Relaxed structures: Sc3NO3

Films of Sc3NO3 with (010) faces were cut to different thicknesses. Each has the bulk's composition, and bare surfaces. Indices refer to the conventional cell of the ordered crystal (P21/m). The in-plane lattice was held at the bulk's, and all atoms relaxed.

The (010) surface of Sc3NO3 (P21/m), 4.7 Å film, relaxed in HSE06:
21
Lattice="8.7162 0.0053 0 -1.0444 5.8529 0 0 0 16.1282" pbc="T T F"
O 2.468 1.165 5.433
O 0.169 3.023 6.443
Sc 3.615 0.042 6.461
Sc 2.223 2.762 6.473
Sc 7.405 1.663 6.588
O 3.935 3.917 6.65
N 5.523 0.912 6.664
O 7.966 0.29 8.064
O 2.93 1.642 8.064
Sc 4.833 2.371 8.064
O 6.779 3.013 8.064
Sc -0.165 4.264 8.064
N 1.744 4.748 8.064
Sc 4.96 5.243 8.064
N 5.523 0.912 9.464
Sc 7.405 1.663 9.54
O 3.935 3.917 9.478
Sc 3.615 0.042 9.668
Sc 2.223 2.762 9.656
O 0.169 3.023 9.685
O 2.468 1.165 10.695

The (010) surface of Sc3NO3 (P21/m), 4.7 Å film, relaxed in PBEsol:
21
Lattice="8.6662 -0.0001 0 -1.0421 5.8298 0 0 0 16.1282" pbc="T T F"
O 2.424 1.161 5.444
O 0.161 3.043 6.441
Sc 3.581 0.048 6.471
Sc 2.206 2.761 6.486
Sc 7.378 1.642 6.592
N 5.489 0.904 6.664
O 3.923 3.889 6.656
O 7.932 0.278 8.064
O 2.904 1.611 8.064
Sc 4.811 2.353 8.064
O 6.755 2.978 8.064
Sc -0.172 4.26 8.064
N 1.758 4.708 8.064
Sc 4.919 5.208 8.064
N 5.489 0.904 9.464
Sc 7.378 1.642 9.536
O 3.923 3.889 9.473
Sc 2.206 2.761 9.642
Sc 3.581 0.048 9.657
O 0.161 3.043 9.687
O 2.424 1.161 10.685

The (010) surface of Sc3NO3 (P21/m), 4.7 Å film, relaxed in r2SCAN:
21
Lattice="8.7266 0.0045 0 -1.0462 5.8607 0 0 0 16.1282" pbc="T T F"
O 2.455 1.162 5.433
O 0.166 3.045 6.438
Sc 3.616 0.04 6.461
Sc 2.221 2.768 6.474
Sc 7.421 1.665 6.584
N 5.531 0.909 6.662
O 3.945 3.914 6.65
O 7.99 0.292 8.064
O 2.93 1.634 8.064
Sc 4.839 2.373 8.064
O 6.787 3.018 8.064
Sc -0.172 4.288 8.064
N 1.754 4.746 8.064
Sc 4.974 5.24 8.064
N 5.531 0.909 9.467
Sc 7.421 1.665 9.545
O 3.945 3.914 9.478
Sc 3.616 0.04 9.667
Sc 2.221 2.768 9.654
O 0.166 3.045 9.69
O 2.455 1.162 10.695

The (010) surface of Sc3NO3 (P21/m), 4.7 Å film, relaxed in r2SCAN+D3(BJ)-ATM:
21
Lattice="8.7028 0.0027 0 -1.0446 5.8458 0 0 0 16.1282" pbc="T T F"
O 2.432 1.149 5.441
O 0.16 3.054 6.434
Sc 3.606 0.035 6.463
Sc 2.211 2.761 6.477
Sc 7.406 1.663 6.583
O 3.938 3.898 6.649
N 5.52 0.903 6.662
O 7.982 0.291 8.064
O 2.919 1.623 8.064
Sc 4.826 2.363 8.064
O 6.769 3.015 8.064
Sc -0.178 4.294 8.064
N 1.754 4.724 8.064
Sc 4.967 5.221 8.064
N 5.52 0.903 9.466
Sc 7.406 1.663 9.546
O 3.938 3.898 9.479
Sc 3.606 0.035 9.665
Sc 2.211 2.761 9.651
O 0.16 3.054 9.695
O 2.432 1.149 10.688

The (010) surface of Sc3NO3 (P21/m), 6.3 Å film, relaxed in HSE06:
28
Lattice="8.7162 0.0053 0 -1.0444 5.8529 0 0 0 17.6923" pbc="T T F"
O 0.535 3.457 6.23
O 1.18 0.655 6.386
N 5.161 0.952 6.561
Sc 8.207 1.807 6.612
O 4.325 3.855 6.622
Sc 3.183 0.551 6.765
Sc 2.421 3.398 6.862
Sc -0.294 4.822 7.687
Sc 5.252 2.499 7.799
O 7.179 3.152 7.754
Sc 4.831 5.435 7.804
O 7.813 0.273 7.933
N 2.042 4.904 8.122
O 2.976 1.99 8.19
O 4.696 3.868 9.502
N 5.63 0.954 9.571
O -0.141 5.585 9.759
Sc 2.84 0.424 9.889
O 0.492 2.707 9.938
Sc 2.42 3.359 9.893
Sc 7.965 1.036 10.006
Sc 5.251 2.46 10.83
Sc 4.489 5.307 10.927
O 3.346 2.003 11.07
Sc -0.535 4.051 11.081
N 2.511 4.906 11.132
O 6.492 5.203 11.306
O 7.136 2.401 11.462

The (010) surface of Sc3NO3 (P21/m), 6.3 Å film, relaxed in PBEsol:
28
Lattice="8.6662 -0.0001 0 -1.0421 5.8298 0 0 0 17.6923" pbc="T T F"
O 1.12 0.26 6.394
O 0.561 3.154 6.362
N 5.068 0.881 6.551
Sc 8.2 1.452 6.608
O 4.406 3.777 6.608
Sc 3.075 0.535 6.789
Sc 2.473 3.398 6.832
Sc 5.246 2.409 7.808
Sc 4.708 5.339 7.824
Sc -0.245 4.501 7.887
O 7.25 2.684 7.96
O 6.691 5.789 7.961
N 2.131 4.869 8.128
O 2.919 1.993 8.177
O 4.705 3.837 9.516
N 5.494 0.961 9.564
O 0.933 0.041 9.731
O 0.374 3.145 9.732
Sc 7.869 1.328 9.805
Sc 2.916 0.491 9.868
Sc 2.378 3.421 9.884
Sc 5.151 2.432 10.861
Sc 4.549 5.295 10.903
O 3.218 2.053 11.084
Sc -0.576 4.378 11.084
N 2.556 4.949 11.142
O 7.063 2.676 11.33
O 6.504 5.57 11.298

The (010) surface of Sc3NO3 (P21/m), 6.3 Å film, relaxed in r2SCAN:
28
Lattice="8.7266 0.0045 0 -1.0462 5.8607 0 0 0 17.6923" pbc="T T F"
O 1.134 0.261 6.381
O 0.584 3.164 6.351
N 5.097 0.887 6.543
Sc 8.274 1.468 6.596
O 4.442 3.8 6.608
Sc 3.097 0.543 6.784
Sc 2.499 3.425 6.826
Sc 5.291 2.424 7.799
Sc 4.755 5.375 7.812
O 7.303 2.713 7.94
Sc -0.245 4.527 7.871
O 6.745 5.829 7.949
N 2.137 4.897 8.123
O 2.936 2.008 8.174
O 4.745 3.857 9.518
N 5.544 0.969 9.57
O 0.935 0.037 9.744
Sc 7.925 1.338 9.821
O 0.378 3.152 9.753
Sc 2.925 0.49 9.88
Sc 2.389 3.442 9.893
Sc 5.182 2.44 10.867
Sc 4.583 5.322 10.908
O 3.239 2.065 11.085
Sc -0.594 4.397 11.096
N 2.583 4.978 11.15
O 7.097 2.701 11.341
O 6.547 5.604 11.311

The (010) surface of Sc3NO3 (P21/m), 7.8 Å film, relaxed in HSE06:
35
Lattice="8.7162 0.0053 0 -1.0444 5.8529 0 0 0 19.2564" pbc="T T F"
O 1.515 1.28 5.98
O 0.351 3.551 6.294
Sc 8.281 1.639 6.446
Sc 3.201 0.351 6.622
N 5.1 0.798 6.627
Sc 2.334 3.12 6.662
O 4.253 3.673 6.712
O 6.88 5.82 7.598
O 7.242 2.624 7.919
Sc 4.833 5.278 7.87
Sc 5.18 2.288 7.989
Sc -0.302 4.353 8.036
N 2.015 4.76 8.079
O 2.927 1.846 8.186
Sc 2.794 0.343 9.628
N 5.706 0.838 9.628
Sc 7.853 1.343 9.628
O 0.416 3.032 9.628
Sc 2.509 3.387 9.628
O 4.644 3.741 9.628
O -0.21 5.805 9.628
O 2.927 1.846 11.071
Sc -0.302 4.353 11.221
N 2.015 4.76 11.178
Sc 5.18 2.288 11.267
O 7.242 2.624 11.337
Sc 4.833 5.278 11.387
O 6.88 5.82 11.658
O 4.253 3.673 12.545
Sc 3.201 0.351 12.634
N 5.1 0.798 12.629
Sc 2.334 3.12 12.594
Sc 8.281 1.639 12.811
O 0.351 3.551 12.963
O 1.515 1.28 13.277

The (010) surface of Sc3NO3 (P21/m), 7.8 Å film, relaxed in PBEsol:
35
Lattice="8.6662 -0.0001 0 -1.0421 5.8298 0 0 0 19.2564" pbc="T T F"
O 1.47 1.255 6.015
O 0.344 3.559 6.308
Sc 8.197 1.639 6.474
Sc 3.177 0.328 6.619
N 5.08 0.794 6.624
Sc 2.321 3.091 6.663
O 4.23 3.659 6.695
O 6.818 5.818 7.68
O 7.191 2.63 7.942
Sc 4.778 5.245 7.898
Sc 5.142 2.281 7.992
Sc -0.288 4.356 8.058
N 2.041 4.723 8.085
O 2.922 1.822 8.175
Sc 2.883 0.332 9.628
N 5.603 0.827 9.628
Sc 7.824 1.308 9.628
O 0.409 3.023 9.628
Sc 2.491 3.338 9.628
O 4.611 3.726 9.628
O -0.148 5.81 9.628
O 2.922 1.822 11.081
Sc -0.288 4.356 11.198
N 2.041 4.723 11.171
Sc 5.142 2.281 11.264
O 7.191 2.63 11.314
Sc 4.778 5.245 11.359
O 6.818 5.818 11.577
Sc 3.177 0.328 12.638
N 5.08 0.794 12.632
Sc 2.321 3.091 12.593
O 4.23 3.659 12.562
Sc 8.197 1.639 12.783
O 0.344 3.559 12.948
O 1.47 1.255 13.241

The (010) surface of Sc3NO3 (P21/m), 7.8 Å film, relaxed in r2SCAN:
35
Lattice="8.7266 0.0045 0 -1.0462 5.8607 0 0 0 19.2564" pbc="T T F"
O 1.498 1.269 5.991
O 0.35 3.569 6.287
Sc 8.273 1.646 6.443
Sc 3.204 0.338 6.611
N 5.113 0.798 6.619
Sc 2.337 3.115 6.656
O 4.258 3.679 6.694
O 6.881 5.838 7.624
O 7.245 2.639 7.922
Sc 4.836 5.28 7.876
Sc 5.184 2.293 7.986
Sc -0.3 4.368 8.037
N 2.032 4.759 8.078
O 2.94 1.842 8.178
Sc 2.828 0.341 9.628
N 5.694 0.838 9.628
Sc 7.869 1.336 9.628
O 0.416 3.037 9.628
Sc 2.511 3.379 9.628
O 4.647 3.748 9.628
O -0.188 5.826 9.628
O 2.94 1.842 11.079
Sc -0.3 4.368 11.22
N 2.032 4.759 11.179
Sc 5.184 2.293 11.271
O 7.245 2.639 11.335
Sc 4.836 5.28 11.38
O 6.881 5.838 11.632
Sc 3.204 0.338 12.646
N 5.113 0.798 12.637
Sc 2.337 3.115 12.601
O 4.258 3.679 12.562
Sc 8.273 1.646 12.814
O 0.35 3.569 12.97
O 1.498 1.269 13.266

The (010) surface of Sc3NO3 (P21/m), 7.8 Å film, relaxed in r2SCAN+D3(BJ)-ATM:
35
Lattice="8.7028 0.0027 0 -1.0446 5.8458 0 0 0 19.2564" pbc="T T F"
O 1.482 1.257 6.004
O 0.343 3.565 6.29
Sc 8.234 1.643 6.452
Sc 3.198 0.332 6.607
N 5.107 0.797 6.615
Sc 2.328 3.103 6.657
O 4.246 3.668 6.689
O 6.855 5.827 7.652
O 7.222 2.638 7.933
Sc 4.813 5.262 7.884
Sc 5.168 2.288 7.987
Sc -0.295 4.366 8.044
N 2.039 4.743 8.078
O 2.936 1.834 8.176
Sc 2.859 0.338 9.628
N 5.651 0.831 9.628
Sc 7.854 1.322 9.628
O 0.417 3.028 9.628
Sc 2.502 3.36 9.628
O 4.635 3.738 9.628
O -0.167 5.82 9.628
O 2.936 1.834 11.08
Sc -0.295 4.366 11.212
N 2.039 4.743 11.179
Sc 5.168 2.288 11.269
O 7.222 2.638 11.324
Sc 4.813 5.262 11.372
O 6.855 5.827 11.605
Sc 3.198 0.332 12.649
N 5.107 0.797 12.642
Sc 2.328 3.103 12.599
O 4.246 3.668 12.567
Sc 8.234 1.643 12.804
O 0.343 3.565 12.966
O 1.482 1.257 13.252
